Relaxed structures: InBP2

In InBP2, one In atom in 7 was replaced by Al, Sn or Pb. All runs used one cell of 28 atoms, in which the atoms and the lattice relaxed.

Al substituting for In in InBP2 (R3m), 1 in 7, relaxed in PBEsol (VASP):
{"group": "R3", "cell": {"a": 9.548, "c": 18.662}, "sites": [["Al", "3a", 0, 0, 0.0004], ["B", "3a", 0, 0, 0.5033], ["B", "9b", 0.0485, 0.2384, 0.1677], ["B", "9b", 0.1439, 0.7134, 0.5037], ["In", "9b", 0.0503, 0.2414, 0.6708], ["In", "9b", 0.1442, 0.7182, 0.0046], ["P", "3a", 0, 0, 0.1311], ["P", "3a", 0, 0, 0.6067], ["P", "9b", 0.0464, 0.2376, 0.805], ["P", "9b", 0.0518, 0.2386, 0.2712], ["P", "9b", 0.1425, 0.7135, 0.1388], ["P", "9b", 0.1522, 0.7107, 0.6079]]}

Sn substituting for In in InBP2 (R3m), 1 in 7, relaxed in PBEsol (VASP):
{"group": "R3", "cell": {"a": 9.562, "c": 18.903}, "sites": [["B", "3a", 0, 0, 0.4974], ["B", "9b", 0.0471, 0.8104, 0.1644], ["B", "9b", 0.141, 0.4262, 0.4977], ["In", "9b", 0.0487, 0.8133, 0.6614], ["In", "9b", 0.1422, 0.4301, 0.9947], ["P", "3a", 0, 0, 0.3951], ["P", "3a", 0, 0, 0.8613], ["P", "9b", 0.0475, 0.8099, 0.5284], ["P", "9b", 0.0478, 0.8059, 0.0618], ["P", "9b", 0.1429, 0.4294, 0.8616], ["P", "9b", 0.1436, 0.4278, 0.3957], ["Sn", "3a", 0, 0, 0.9995]]}

Pb substituting for In in InBP2 (R3m), 1 in 7, relaxed in PBEsol (VASP):
{"group": "R3", "cell": {"a": 9.501, "c": 19.191}, "sites": [["B", "3a", 0, 0, 0.5011], ["B", "9b", 0.0474, 0.2378, 0.1717], ["B", "9b", 0.1425, 0.7145, 0.5002], ["In", "9b", 0.0531, 0.2388, 0.6719], ["In", "9b", 0.1456, 0.7162, 0.0049], ["P", "3a", 0, 0, 0.152], ["P", "3a", 0, 0, 0.6026], ["P", "9b", 0.0497, 0.2389, 0.804], ["P", "9b", 0.0503, 0.2432, 0.2724], ["P", "9b", 0.1379, 0.7126, 0.6006], ["P", "9b", 0.1429, 0.715, 0.1368], ["Pb", "3a", 0, 0, 0.0069]]}

Pb substituting for In in InBP2 (R3m), 1 in 7, relaxed in r2SCAN (VASP):
{"group": "R3", "cell": {"a": 9.678, "c": 19.059}, "sites": [["B", "3a", 0, 0, 0.4976], ["B", "9b", 0.0472, 0.8092, 0.1656], ["B", "9b", 0.1433, 0.4294, 0.4947], ["In", "9b", 0.0486, 0.8116, 0.663], ["In", "9b", 0.1454, 0.4288, 0.9963], ["P", "3a", 0, 0, 0.3953], ["P", "3a", 0, 0, 0.8514], ["P", "9b", 0.0475, 0.8035, 0.0644], ["P", "9b", 0.0481, 0.8094, 0.53], ["P", "9b", 0.1413, 0.4258, 0.3932], ["P", "9b", 0.1442, 0.4278, 0.8631], ["Pb", "3a", 0, 0, 0.9953]]}
